Monoclinic Zr2SeTe2S from first principles

This crystal was built from Zr2SeTe3 (Pm; itself made from ZrTe2 by substitution) by replacing 33.3% of the Te by S in an ordered pattern.

How was it computed?
r2SCAN+D3(BJ): meta-GGA DFT (our DFT code), gave the structure
HSE06+D3(BJ): hybrid DFT (VASP), at the r2SCAN+D3(BJ) geometry
rVV10: plane-wave DFT (our DFT code), relaxed for itself

Computing times, on virtual CPUs of a shared AMD EPYC server
Method | k-points | One run
r2SCAN+D3(BJ) (our DFT code) | 5×5×5 | 2.5 min on 1 CPU
rVV10 (our DFT code) | 5×5×5 | 1.7 min on 1 CPU
LAK (VASP) | 5×5×5 | not given
HSE06+D3(BJ) (VASP) | 3×3×3 | not given
One run is the wall time to compute the 12-atom cell from scratch, at fixed geometry with those k-points, plus any analysis of its bands, orbitals and charges, which differs between methods.

Spin-orbit coupling is left out of the properties listed below, though the crystal holds Te. The formation energy's elemental references include the S8 molecule. The density of states is a broadened average over interpolated bands, and can be 20% or more from the value at the Fermi level itself.

What does the calculation predict?
Property | r2SCAN+D3(BJ) | HSE06+D3(BJ) | rVV10
Band gap (eV) | 0.16 | 0.42 | 0.00
Formation energy (eV/atom) | −1.389 | n/a | −1.170
Volume per atom (Å³) | 28.00 | n/a | 28.45
Bulk modulus (GPa) | 29 | n/a | 30
Density of states within 0.4 eV of E_F (states/eV per atom) | n/a | n/a | 0.23
Shear modulus (GPa) | 20 | n/a | 18

MN12-L in the program VASP has no result, as it failed a test of convergence.

What is known of its stability?
At 0 K, rVV10 finds no imaginary vibration at the zone centre.

Where are the atoms?
The crystal is monoclinic, Cm (No. 8), with a = 13.035 Å, b = 7.712 Å, c = 9.218 Å, β = 133.5°. Its sites are Se 4b (0.2019, 0.246, 0.660); Zr 4b (0.2515, 0.261, 0.996), 2a (0.5127, 0, 0.513), 2a (0.0039, 0, 0.496); S 2a (0.9392, 0, 0.166), 2a (0.5660, 0, 0.835); Te 2a (0.4687, 0, 0.156), 2a (0.0345, 0, 0.842), 4b (0.2841, 0.245, 0.340).